Relaxed structures: Y3Zr2N4

One point defect at a time was put into Y3Zr2N4: N vacancy (site 1 of 2); N vacancy (site 2 of 2). The perfect cell has 36 atoms. Its lattice was held, and the atoms relaxed.

Y3Zr2N4 (P-3m1), relaxed in r2SCAN+SOC:
{"group": "P-3m1", "cell": {"a": 3.358, "c": 14.04}, "sites": [["N", "2c", 0, 0, 0.2836], ["N", "2d", "1/3", "2/3", 0.8973], ["Y", "1a", 0, 0, 0], ["Y", "2d", "1/3", "2/3", 0.6156], ["Zr", "2d", "1/3", "2/3", 0.196]]}

A neutral N vacancy (site 1 of 2) in Y3Zr2N4 (P-3m1), 36-atom cell, relaxed in r2SCAN:
{"group": "P3m1", "cell": {"a": 6.715, "c": 14.044}, "sites": [["N", "1a", 0, 0, 0.7166], ["N", "1b", "1/3", "2/3", 0.8968], ["N", "1c", "2/3", "1/3", 0.1033], ["N", "3d", 0.0002, 0.5001, 0.717], ["N", "3d", 0.0028, 0.5014, 0.2828], ["N", "3d", 0.1662, 0.3324, 0.1029], ["N", "3d", 0.3329, 0.1664, 0.8972], ["Y", "1a", 0, 0, 0.0013], ["Y", "1b", "1/3", "2/3", 0.6139], ["Y", "1c", "2/3", "1/3", 0.3842], ["Y", "3d", 0.0013, 0.5007, 0.9993], ["Y", "3d", 0.1707, 0.3414, 0.3866], ["Y", "3d", 0.3347, 0.1674, 0.6158], ["Zr", "1b", "1/3", "2/3", 0.1963], ["Zr", "1c", "2/3", "1/3", 0.8042], ["Zr", "3d", 0.1665, 0.333, 0.8042], ["Zr", "3d", 0.3475, 0.1737, 0.1937]]}

A neutral N vacancy (site 1 of 2) in Y3Zr2N4 (P-3m1), 36-atom cell, relaxed in PBEsol:
{"group": "P3m1", "cell": {"a": 6.65, "c": 13.947}, "sites": [["N", "1a", 0, 0, 0.7153], ["N", "1b", "1/3", "2/3", 0.8966], ["N", "1c", "2/3", "1/3", 0.1035], ["N", "3d", 0.0003, 0.5002, 0.7157], ["N", "3d", 0.0021, 0.5011, 0.2841], ["N", "3d", 0.1658, 0.3317, 0.1034], ["N", "3d", 0.333, 0.1665, 0.897], ["Y", "1a", 0, 0, 0.0012], ["Y", "1b", "1/3", "2/3", 0.6146], ["Y", "1c", "2/3", "1/3", 0.3839], ["Y", "3d", 0.0014, 0.5007, 0.9993], ["Y", "3d", 0.1711, 0.3421, 0.3862], ["Y", "3d", 0.3345, 0.1673, 0.6163], ["Zr", "1b", "1/3", "2/3", 0.1958], ["Zr", "1c", "2/3", "1/3", 0.8045], ["Zr", "3d", 0.1665, 0.333, 0.8046], ["Zr", "3d", 0.3475, 0.1737, 0.1932]]}

A neutral N vacancy (site 1 of 2) in Y3Zr2N4 (P-3m1), 36-atom cell, relaxed in r2SCAN+SOC:
{"group": "P3m1", "cell": {"a": 6.716, "c": 14.04}, "sites": [["N", "1a", 0, 0, 0.7166], ["N", "1b", "1/3", "2/3", 0.8968], ["N", "1c", "2/3", "1/3", 0.1033], ["N", "3d", 0.0002, 0.5001, 0.717], ["N", "3d", 0.0028, 0.5014, 0.2829], ["N", "3d", 0.1662, 0.3323, 0.1029], ["N", "3d", 0.3329, 0.1664, 0.8972], ["Y", "1a", 0, 0, 0.0013], ["Y", "1b", "1/3", "2/3", 0.614], ["Y", "1c", "2/3", "1/3", 0.3842], ["Y", "3d", 0.0013, 0.5007, 0.9993], ["Y", "3d", 0.1707, 0.3415, 0.3866], ["Y", "3d", 0.3347, 0.1673, 0.6158], ["Zr", "1b", "1/3", "2/3", 0.1963], ["Zr", "1c", "2/3", "1/3", 0.8042], ["Zr", "3d", 0.1665, 0.333, 0.8042], ["Zr", "3d", 0.3475, 0.1737, 0.1937]]}

A neutral N vacancy (site 2 of 2) in Y3Zr2N4 (P-3m1), 36-atom cell, relaxed in r2SCAN:
{"group": "P3m1", "cell": {"a": 6.715, "c": 14.044}, "sites": [["N", "1b", "1/3", "2/3", 0.285], ["N", "1b", "1/3", "2/3", 0.7155], ["N", "1c", "2/3", "1/3", 0.8988], ["N", "3d", 0.1667, 0.3334, 0.8968], ["N", "3d", 0.3319, 0.1659, 0.7159], ["N", "3d", 0.3369, 0.1685, 0.2837], ["N", "3d", 0.5001, 0.0002, 0.1025], ["Y", "1a", 0, 0, 0.3815], ["Y", "1b", "1/3", "2/3", 0.0009], ["Y", "1c", "2/3", "1/3", 0.6167], ["Y", "3d", 0.1667, 0.3333, 0.6159], ["Y", "3d", 0.3395, 0.1697, 0.9969], ["Y", "3d", 0.5004, 0.0008, 0.3854], ["Zr", "1a", 0, 0, 0.8045], ["Zr", "1c", "2/3", "1/3", 0.1949], ["Zr", "3d", 0.0016, 0.5008, 0.8042], ["Zr", "3d", 0.1727, 0.3453, 0.1985]]}

A neutral N vacancy (site 2 of 2) in Y3Zr2N4 (P-3m1), 36-atom cell, relaxed in PBEsol:
{"group": "P3m1", "cell": {"a": 6.65, "c": 13.947}, "sites": [["N", "1b", "1/3", "2/3", 0.2856], ["N", "1b", "1/3", "2/3", 0.7147], ["N", "1c", "2/3", "1/3", 0.8988], ["N", "3d", 0, 0.5, 0.1026], ["N", "3d", 0.1667, 0.3334, 0.8969], ["N", "3d", 0.332, 0.166, 0.7151], ["N", "3d", 0.3358, 0.1679, 0.2844], ["Y", "1a", 0, 0, 0.381], ["Y", "1b", "1/3", "2/3", 0.0007], ["Y", "1c", "2/3", "1/3", 0.6172], ["Y", "3d", 0.1667, 0.3334, 0.6165], ["Y", "3d", 0.3394, 0.1697, 0.9969], ["Y", "3d", 0.5005, 0.0011, 0.385], ["Zr", "1a", 0, 0, 0.8049], ["Zr", "1c", "2/3", "1/3", 0.1945], ["Zr", "3d", 0.0015, 0.5008, 0.8047], ["Zr", "3d", 0.1729, 0.3457, 0.198]]}

A neutral N vacancy (site 2 of 2) in Y3Zr2N4 (P-3m1), 36-atom cell, relaxed in r2SCAN+SOC:
{"group": "P3m1", "cell": {"a": 6.716, "c": 14.04}, "sites": [["N", "1b", "1/3", "2/3", 0.285], ["N", "1b", "1/3", "2/3", 0.7155], ["N", "1c", "2/3", "1/3", 0.8988], ["N", "3d", 0.1667, 0.3334, 0.8968], ["N", "3d", 0.3319, 0.1659, 0.7159], ["N", "3d", 0.3369, 0.1684, 0.2837], ["N", "3d", 0.5001, 0.0002, 0.1025], ["Y", "1a", 0, 0, 0.3815], ["Y", "1b", "1/3", "2/3", 0.0009], ["Y", "1c", "2/3", "1/3", 0.6167], ["Y", "3d", 0.1667, 0.3333, 0.6159], ["Y", "3d", 0.3395, 0.1697, 0.9969], ["Y", "3d", 0.5004, 0.0008, 0.3854], ["Zr", "1a", 0, 0, 0.8045], ["Zr", "1c", "2/3", "1/3", 0.195], ["Zr", "3d", 0.0016, 0.5008, 0.8041], ["Zr", "3d", 0.1727, 0.3453, 0.1984]]}
